Relaxed structures: Ni5InTe

In Ni5InTe, one Te atom in 4 was replaced by Se or I. All runs used one cell of 28 atoms, in which the atoms and the lattice relaxed.

Ni5InTe (P4/mmm), relaxed in r2SCAN+SOC:
{"group": "P4/mmm", "cell": {"a": 3.727, "c": 7.04}, "sites": [["In", "1c", 0.5, 0.5, 0], ["Ni", "1a", 0, 0, 0], ["Ni", "4i", 0, 0.5, 0.259], ["Te", "1b", 0, 0, 0.5]]}

Ni5InTe (P4/mmm), relaxed in HSE06:
{"group": "P4/mmm", "cell": {"a": 3.776, "c": 6.828}, "sites": [["In", "1c", 0.5, 0.5, 0], ["Ni", "1a", 0, 0, 0], ["Ni", "4i", 0, 0.5, 0.2642], ["Te", "1b", 0, 0, 0.5]]}

Ni5InTe (P4/mmm), relaxed in HSE12s:
{"group": "P4/mmm", "cell": {"a": 3.808, "c": 6.685}, "sites": [["In", "1c", 0.5, 0.5, 0], ["Ni", "1a", 0, 0, 0], ["Ni", "4i", 0, 0.5, 0.2648], ["Te", "1b", 0, 0, 0.5]]}

Se substituting for Te in Ni5InTe (P4/mmm), 1 in 4, relaxed in r2SCAN:
{"group": "I4/mmm", "cell": {"a": 7.463, "c": 13.825}, "sites": [["In", "8f", 0.25, 0.25, 0.25], ["Ni", "4d", 0, 0.5, 0.25], ["Ni", "4e", 0, 0, 0.2493], ["Ni", "16n", 0, 0.243, 0.1158], ["Ni", "16n", 0, 0.2506, 0.38], ["Se", "2a", 0, 0, 0], ["Te", "2b", 0, 0, 0.5], ["Te", "4c", 0, 0.5, 0]]}

Se substituting for Te in Ni5InTe (P4/mmm), 1 in 4, relaxed in PBEsol:
{"group": "I4/mmm", "cell": {"a": 7.409, "c": 13.813}, "sites": [["In", "8f", 0.25, 0.25, 0.25], ["Ni", "4d", 0, 0.5, 0.25], ["Ni", "4e", 0, 0, 0.2491], ["Ni", "16n", 0, 0.243, 0.1152], ["Ni", "16n", 0, 0.2506, 0.3802], ["Se", "2a", 0, 0, 0], ["Te", "2b", 0, 0, 0.5], ["Te", "4c", 0, 0.5, 0]]}

Se substituting for Te in Ni5InTe (P4/mmm), 1 in 4, relaxed in r2SCAN+SOC:
{"group": "I4/mmm", "cell": {"a": 7.461, "c": 13.833}, "sites": [["In", "8f", 0.25, 0.25, 0.25], ["Ni", "4d", 0, 0.5, 0.25], ["Ni", "4e", 0, 0, 0.2493], ["Ni", "16n", 0, 0.243, 0.1159], ["Ni", "16n", 0, 0.2506, 0.3799], ["Se", "2a", 0, 0, 0], ["Te", "2b", 0, 0, 0.5], ["Te", "4c", 0, 0.5, 0]]}

Se substituting for Te in Ni5InTe (P4/mmm), 1 in 4, relaxed in HSE06:
{"group": "I4/mmm", "cell": {"a": 7.563, "c": 13.392}, "sites": [["In", "8f", 0.25, 0.25, 0.25], ["Ni", "4d", 0, 0.5, 0.25], ["Ni", "4e", 0, 0, 0.2495], ["Ni", "16n", 0, 0.242, 0.1126], ["Ni", "16n", 0, 0.2507, 0.3824], ["Se", "2a", 0, 0, 0], ["Te", "2b", 0, 0, 0.5], ["Te", "4c", 0, 0.5, 0]]}

Se substituting for Te in Ni5InTe (P4/mmm), 1 in 4, relaxed in HSE12s:
{"group": "I4/mmm", "cell": {"a": 7.602, "c": 13.191}, "sites": [["In", "8f", 0.25, 0.25, 0.25], ["Ni", "4d", 0, 0.5, 0.25], ["Ni", "4e", 0, 0, 0.2498], ["Ni", "16n", 0, 0.2416, 0.1126], ["Ni", "16n", 0, 0.2508, 0.3826], ["Se", "2a", 0, 0, 0], ["Te", "2b", 0, 0, 0.5], ["Te", "4c", 0, 0.5, 0]]}

I substituting for Te in Ni5InTe (P4/mmm), 1 in 4, relaxed in r2SCAN:
{"group": "I4/mmm", "cell": {"a": 7.441, "c": 14.203}, "sites": [["I", "2a", 0, 0, 0], ["In", "8f", 0.25, 0.25, 0.25], ["Ni", "4d", 0, 0.5, 0.25], ["Ni", "4e", 0, 0, 0.2514], ["Ni", "16n", 0, 0.2499, 0.3799], ["Ni", "16n", 0, 0.2517, 0.1226], ["Te", "2b", 0, 0, 0.5], ["Te", "4c", 0, 0.5, 0]]}

I substituting for Te in Ni5InTe (P4/mmm), 1 in 4, relaxed in PBEsol:
{"group": "I4/mmm", "cell": {"a": 7.374, "c": 14.228}, "sites": [["I", "2a", 0, 0, 0], ["In", "8f", 0.25, 0.25, 0.25], ["Ni", "4d", 0, 0.5, 0.25], ["Ni", "4e", 0, 0, 0.2513], ["Ni", "16n", 0, 0.25, 0.3801], ["Ni", "16n", 0, 0.2513, 0.1221], ["Te", "2b", 0, 0, 0.5], ["Te", "4c", 0, 0.5, 0]]}

I substituting for Te in Ni5InTe (P4/mmm), 1 in 4, relaxed in r2SCAN+SOC:
{"group": "I4/mmm", "cell": {"a": 7.439, "c": 14.215}, "sites": [["I", "2a", 0, 0, 0], ["In", "8f", 0.25, 0.25, 0.25], ["Ni", "4d", 0, 0.5, 0.25], ["Ni", "4e", 0, 0, 0.2514], ["Ni", "16n", 0, 0.2499, 0.3798], ["Ni", "16n", 0, 0.2517, 0.1227], ["Te", "2b", 0, 0, 0.5], ["Te", "4c", 0, 0.5, 0]]}

I substituting for Te in Ni5InTe (P4/mmm), 1 in 4, relaxed in HSE06:
{"group": "I4/mmm", "cell": {"a": 7.543, "c": 13.748}, "sites": [["I", "2a", 0, 0, 0], ["In", "8f", 0.25, 0.25, 0.25], ["Ni", "4d", 0, 0.5, 0.25], ["Ni", "4e", 0, 0, 0.2516], ["Ni", "16n", 0, 0.25, 0.3824], ["Ni", "16n", 0, 0.2511, 0.1195], ["Te", "2b", 0, 0, 0.5], ["Te", "4c", 0, 0.5, 0]]}

I substituting for Te in Ni5InTe (P4/mmm), 1 in 4, relaxed in HSE12s (doubtful: it relaxed to a cell whose proportions differ from the given one's by over 8%):
{"group": "I4/mmm", "cell": {"a": 7.662, "c": 13.273}, "sites": [["I", "2a", 0, 0, 0], ["In", "8f", 0.25, 0.25, 0.25], ["Ni", "4d", 0, 0.5, 0.25], ["Ni", "4e", 0, 0, 0.2517], ["Ni", "16n", 0, 0.2501, 0.3825], ["Ni", "16n", 0, 0.2505, 0.1187], ["Te", "2b", 0, 0, 0.5], ["Te", "4c", 0, 0.5, 0]]}
